Crystal record: MoNb7N8 (P2/m)

This crystal was derived from ZrNb7N8 (P2/m; itself made from NbN by substitution) by replacing Zr by Mo.

Method
PBEsol: plane-wave DFT (Quantum ESPRESSO), gave the structure
PET-OMat-S: machine-learned potential, relaxed for itself

Computing times, on virtual CPUs of a shared server
Method | k-points | One run
PBEsol (Quantum ESPRESSO) | 6×10×3 | 2.2 min on 16 CPUs
PET-OMat-S | n/a | under 1 s on 1 CPU
One run is the wall time to compute the 16-atom cell from scratch, at fixed geometry with those k-points, plus any analysis of its bands, orbitals and charges, which differs between methods.

A machine-learned potential finds that this structure, once disturbed, distorts and gains at least 82 meV per atom. The density of states is a broadened average over interpolated bands, and can be 20% or more from the value at the Fermi level itself.

Structure
data_MoNb7N8
_symmetry_space_group_name_H-M 'P2/m'
_symmetry_Int_Tables_number 10
_cell_length_a 5.361
_cell_length_b 3.071
_cell_length_c 10.282
_cell_angle_alpha 90
_cell_angle_beta 100.05
_cell_angle_gamma 90
loop_
_atom_site_label
_atom_site_fract_x
_atom_site_fract_y
_atom_site_fract_z
N1 0.379 0 0.1264
N2 0.8674 0.5 0.1212
N3 0.1325 0 0.3767
N4 0.6186 0.5 0.372
Mo1 0 0 0
Nb1 0.5 0.5 0
Nb2 0.2365 0.5 0.2451
Nb3 0.2377 0 0.7442
Nb4 0.5 0 0.5
Nb5 0 0.5 0.5

Stability
At 0 K, PET-OMat-S finds it unstable, with imaginary vibration at the zone centre (down to 212i cm⁻¹).

Properties
Property | PBEsol | PET-OMat-S
Formation energy (eV/atom) | −1.089 | −0.821
Volume per atom (Å³) | 10.42 | 10.98
Bulk modulus (GPa) | n/a | 281
Density of states within 0.4 eV of E_F (states/eV per atom) | 0.49 | n/a

It has no band gap in PBEsol, and the states at the Fermi level are mainly Nb d.